InBAl2Sb2P2 (Pmm2)

This crystal was derived from InGaAl2Sb4 (Pmm2; itself made from InAlSb2 by substitution) by replacing Ga by B, then replacing 50% of the Sb by P in an ordered pattern.

PBEsol: plane-wave DFT (VASP), gave the structure
MACE-MPA-0: machine-learned potential, relaxed for itself

Computing times, on virtual CPUs of a shared server
Method | k-points | One run
PBEsol (VASP) | 10×5×7 | 2 min on 2 CPUs
LAK (VASP) | 10×5×7 | 6.8 min on 2 CPUs
MACE-MPA-0 | n/a | under 1 s on 1 CPU
One run is the wall time to compute the 8-atom cell from scratch, at fixed geometry with those k-points, plus any analysis of its bands, orbitals and charges, which differs between methods.

The formation energy's elemental references include orthorhombic P.

The crystal is orthorhombic (Pmm2). Its primitive cell in JSON:
{"lattice_angstrom": [[3.9411, 0.0, 0.0], [0.0, -8.0934, 0.0], [0.0, 0.0, -5.7261]], "species": ["Al", "Al", "B", "In", "Sb", "Sb", "P", "P"], "fractional": [[0.0, 0.2279, 0.9653], [0.0, 0.7721, 0.9653], [0.5, 0.0, 0.5149], [0.5, 0.5, 0.5277], [0.5, 0.2163, 0.2647], [0.5, 0.7837, 0.2647], [0.0, 0.0, 0.6937], [0.0, 0.5, 0.8036]]}

Al has 2 P at 2.39 to 2.41 and 2 Sb at 2.61 Å; In has 2 P at 2.53 and 2 Sb at 2.75 Å; B has 2 P at 2.22 and 2 Sb at 2.26 Å.

At 0 K, MACE-MPA-0 finds no imaginary vibration in a supercell of 32 atoms.

Property | Method and value
Formation energy (eV/atom) | PBEsol gives 0.020, MACE-MPA-0 gives −0.023
Volume per atom (Å³) | PBEsol gives 22.83, MACE-MPA-0 gives 23.46
Bulk modulus (GPa) | MACE-MPA-0 gives 71

It has no band gap in PBEsol.